Relaxed structures: GeSi2N4

One point defect at a time was put into GeSi2N4: N vacancy (next to 1 Ge and 3 Si); Ge vacancy; F interstitial. The perfect cell has 28 atoms. Its lattice was held, and the atoms relaxed.

A neutral F interstitial in GeSi2N4 (Imma), 28-atom cell, relaxed in PBEsol (VASP):
{"group": "P2/m", "cell": {"a": 5.584, "b": 5.604, "c": 7.916, "beta": 90.0}, "sites": [["F", "1b", 0, 0.5, 0], ["Ge", "4o", 0.2514, 0.2494, 0.2505], ["N", "2m", 0.0045, 0, 0.2393], ["N", "2m", 0.4949, 0, 0.2432], ["N", "2n", 0.003, 0.5, 0.2747], ["N", "2n", 0.4957, 0.5, 0.2616], ["N", "4o", 0.2516, 0.2655, 0.4999], ["N", "4o", 0.2646, 0.2216, 0.9991], ["Si", "1a", 0, 0, 0], ["Si", "1d", 0.5, 0, 0], ["Si", "1f", 0, 0.5, 0.5], ["Si", "1h", 0.5, 0.5, 0.5], ["Si", "2m", 0.2517, 0, 0.6255], ["Si", "2n", 0.2464, 0.5, 0.8749]]}
